Relaxed structures: RuO4

Biaxial strain was applied to RuO4 in the (001) plane. Positive strain is tensile. The atoms and the rest of the lattice relaxed, so that the only stress is the imposed one.

RuO4 (C2/c), relaxed in HSE06+D3 (VASP):
{"group": "C2/c", "cell": {"a": 9.401, "b": 4.517, "c": 8.626, "beta": 116.57}, "sites": [["O", "8f", 0.1135, 0.0262, 0.418], ["O", "8f", 0.1155, 0.4539, 0.1956], ["Ru", "4e", 0, 0.2401, 0.25]]}

RuO4 (C2/c), -2% biaxial strain in the (001) plane, relaxed in HSE06+D3 (VASP):
{"group": "C2/c", "cell": {"a": 9.215, "b": 4.426, "c": 8.677, "beta": 116.15}, "sites": [["O", "8f", 0.1142, 0.0209, 0.4168], ["O", "8f", 0.1183, 0.457, 0.1963], ["Ru", "4e", 0, 0.2388, 0.25]]}

RuO4 (C2/c), -2% biaxial strain in the (001) plane, relaxed in rev-vdW-DF2 (VASP):
{"group": "C2/c", "cell": {"a": 9.082, "b": 4.305, "c": 8.46, "beta": 116.15}, "sites": [["O", "8f", 0.1184, 0.015, 0.424], ["O", "8f", 0.1217, 0.4713, 0.1931], ["Ru", "4e", 0, 0.2429, 0.25]]}

RuO4 (C2/c), -1% biaxial strain in the (001) plane, relaxed in HSE06+D3 (VASP):
{"group": "C2/c", "cell": {"a": 9.309, "b": 4.472, "c": 8.654, "beta": 116.37}, "sites": [["O", "8f", 0.1139, 0.0235, 0.4173], ["O", "8f", 0.1169, 0.4553, 0.1959], ["Ru", "4e", 0, 0.2394, 0.25]]}

RuO4 (C2/c), -1% biaxial strain in the (001) plane, relaxed in rev-vdW-DF2 (VASP):
{"group": "C2/c", "cell": {"a": 9.175, "b": 4.349, "c": 8.434, "beta": 116.39}, "sites": [["O", "8f", 0.1182, 0.0172, 0.4247], ["O", "8f", 0.1202, 0.4691, 0.1928], ["Ru", "4e", 0, 0.2431, 0.25]]}

RuO4 (C2/c), +1% biaxial strain in the (001) plane, relaxed in HSE06+D3 (VASP):
{"group": "C2/c", "cell": {"a": 9.497, "b": 4.562, "c": 8.601, "beta": 116.8}, "sites": [["O", "8f", 0.1132, 0.0284, 0.4187], ["O", "8f", 0.1142, 0.452, 0.1954], ["Ru", "4e", 0, 0.2404, 0.25]]}

RuO4 (C2/c), +1% biaxial strain in the (001) plane, relaxed in rev-vdW-DF2 (VASP):
{"group": "C2/c", "cell": {"a": 9.36, "b": 4.437, "c": 8.387, "beta": 116.82}, "sites": [["O", "8f", 0.1175, 0.0222, 0.926], ["O", "8f", 0.1175, 0.4656, 0.6922], ["Ru", "4e", 0, 0.2441, 0.75]]}

RuO4 (C2/c), +2% biaxial strain in the (001) plane, relaxed in HSE06+D3 (VASP):
{"group": "C2/c", "cell": {"a": 9.591, "b": 4.607, "c": 8.578, "beta": 116.99}, "sites": [["O", "8f", 0.1128, 0.0307, 0.9194], ["O", "8f", 0.1129, 0.4502, 0.6951], ["Ru", "4e", 0, 0.2407, 0.75]]}

RuO4 (C2/c), +2% biaxial strain in the (001) plane, relaxed in rev-vdW-DF2 (VASP):
{"group": "C2/c", "cell": {"a": 9.453, "b": 4.48, "c": 8.368, "beta": 117.04}, "sites": [["O", "8f", 0.1162, 0.4639, 0.6921], ["O", "8f", 0.117, 0.0248, 0.9266], ["Ru", "4e", 0, 0.2446, 0.75]]}

RuO4 (C2/c), +2% biaxial strain in the (001) plane, other dimensions held, relaxed in HSE06+D3 (VASP):
{"group": "C2/c", "cell": {"a": 9.591, "b": 4.607, "c": 8.661, "beta": 117.03}, "sites": [["O", "8f", 0.1126, 0.0295, 0.918], ["O", "8f", 0.1131, 0.449, 0.6959], ["Ru", "4e", 0, 0.2394, 0.75]]}

RuO4 (C2/c), +2% biaxial strain in the (001) plane, other dimensions held, relaxed in rev-vdW-DF2 (VASP):
{"group": "C2/c", "cell": {"a": 9.453, "b": 4.48, "c": 8.442, "beta": 117.05}, "sites": [["O", "8f", 0.1164, 0.4636, 0.6929], ["O", "8f", 0.1167, 0.0246, 0.9253], ["Ru", "4e", 0, 0.2443, 0.75]]}
